Relaxed structures: PtVMoSe6

Sheets with different numbers of layers were taken from layered PtVMoSe6, stacked as in the bulk. Each sheet stands free in vacuum, and its atoms and in-plane lattice relaxed.

PtVMoSe6 (Cm), relaxed in rVV10:
{"group": "Cm", "cell": {"a": 13.181, "b": 3.49, "c": 8.581, "beta": 104.67}, "sites": [["Mo", "2a", 0.4725, 0.5, 0.9611], ["Pt", "2a", 0.1677, 0.5, 0.3354], ["Se", "2a", 0.0211, 0, 0.284], ["Se", "2a", 0.1277, 0.5, 0.0274], ["Se", "2a", 0.2104, 0.5, 0.6421], ["Se", "2a", 0.3133, 0, 0.3887], ["Se", "2a", 0.337, 0, 0.9836], ["Se", "2a", 0.4894, 0.5, 0.6741], ["V", "2a", 0.3608, 0, 0.7036]]}

PtVMoSe6 (Cm), relaxed in r2SCAN+rVV10+SOC:
{"group": "Cm", "cell": {"a": 13.072, "b": 3.438, "c": 8.481, "beta": 105.51}, "sites": [["Mo", "2a", 0.4729, 0.5, 0.9619], ["Pt", "2a", 0.1678, 0.5, 0.3351], ["Se", "2a", 0.0236, 0, 0.2846], ["Se", "2a", 0.1275, 0.5, 0.0294], ["Se", "2a", 0.2106, 0.5, 0.6398], ["Se", "2a", 0.3109, 0, 0.3878], ["Se", "2a", 0.3385, 0, 0.9826], ["Se", "2a", 0.4879, 0.5, 0.6756], ["V", "2a", 0.3602, 0, 0.7032]]}

A sheet of PtVMoSe6 (Cm), 1 layer, relaxed in r2SCAN+rVV10:
9
Lattice="9.2835 0.0241 0 -0.6092 3.2836 0 0 0 16.5737" pbc="T T F"
Se 6.659 2.934 6.498
Se 4.182 0.776 6.852
Se 0.661 1.821 6.896
V 6.354 1.179 8.187
Pt 2.702 2.2 8.264
Mo 8.279 3.234 8.367
Se 4.764 2.582 9.593
Se 1.844 0.342 9.706
Se 7.925 1.47 10.096

A sheet of PtVMoSe6 (Cm), 1 layer, relaxed in rVV10:
9
Lattice="9.4399 0.0329 0 -0.6165 3.3226 0 0 0 16.5737" pbc="T T F"
Se 6.773 2.975 6.454
Se 4.272 0.793 6.819
Se 0.667 1.842 6.868
V 6.473 1.201 8.183
Pt 2.751 2.229 8.267
Mo 8.413 3.279 8.365
Se 4.856 2.619 9.624
Se 1.857 0.345 9.743
Se 8.057 1.495 10.135

A sheet of PtVMoSe6 (Cm), 1 layer, relaxed in r2SCAN+rVV10+SOC:
9
Lattice="9.2755 0.019 0 -0.6105 3.2905 0 0 0 16.5737" pbc="T T F"
Se 6.65 2.936 6.499
Se 4.174 0.774 6.853
Se 0.658 1.824 6.896
V 6.348 1.178 8.187
Pt 2.699 2.203 8.265
Mo 8.27 3.236 8.367
Se 4.76 2.585 9.594
Se 1.847 0.343 9.703
Se 7.919 1.469 10.095

A sheet of PtVMoSe6 (Cm), 2 layers, relaxed in r2SCAN+rVV10:
18
Lattice="9.3319 -0.0014 0 -0.6216 3.3502 0 0 0 22.3874" pbc="T T F"
Se 6.676 2.971 6.508
Se 4.182 0.776 6.886
Se 0.638 1.851 6.915
V 6.374 1.183 8.185
Pt 2.706 2.235 8.279
Mo 8.322 3.277 8.357
Se 4.805 2.624 9.554
Se 1.845 0.342 9.656
Se 7.951 1.475 10.039
Se 4.011 0.744 12.356
Se 0.915 1.903 12.711
Se 6.671 2.97 12.774
V 3.095 2.307 13.998
Pt 0.053 0.01 14.069
Mo 5.656 1.049 14.181
Se 2.136 0.396 15.389
Se 7.925 1.47 15.491
Se 4.677 2.601 15.893

A sheet of PtVMoSe6 (Cm), 2 layers, relaxed in rVV10:
18
Lattice="9.4946 0.0045 0 -0.6303 3.3973 0 0 0 22.3874" pbc="T T F"
Se 6.797 3.018 6.444
Se 4.277 0.793 6.832
Se 0.645 1.877 6.865
V 6.498 1.206 8.155
Pt 2.759 2.269 8.258
Mo 8.463 3.327 8.333
Se 4.904 2.667 9.556
Se 1.864 0.346 9.666
Se 8.092 1.501 10.05
Se 4.08 0.757 12.342
Se 0.945 1.932 12.703
Se 6.777 3.014 12.775
V 3.157 2.343 14.017
Pt 0.051 0.009 14.095
Mo 5.743 1.066 14.208
Se 2.18 0.405 15.44
Se 8.044 1.492 15.549
Se 4.752 2.639 15.953

A sheet of PtVMoSe6 (Cm), 2 layers, relaxed in r2SCAN+rVV10+SOC:
18
Lattice="9.3236 -0.0043 0 -0.6221 3.353 0 0 0 22.3874" pbc="T T F"
Se 6.663 2.97 6.503
Se 4.17 0.774 6.882
Se 0.633 1.852 6.91
V 6.367 1.181 8.179
Pt 2.699 2.235 8.275
Mo 8.31 3.276 8.353
Se 4.797 2.624 9.55
Se 1.844 0.342 9.654
Se 7.943 1.474 10.036
Se 4.008 0.744 12.36
Se 0.913 1.904 12.714
Se 6.666 2.971 12.777
V 3.096 2.309 14.003
Pt 0.056 0.01 14.073
Mo 5.653 1.049 14.187
Se 2.136 0.396 15.395
Se 7.925 1.47 15.494
Se 4.677 2.602 15.898
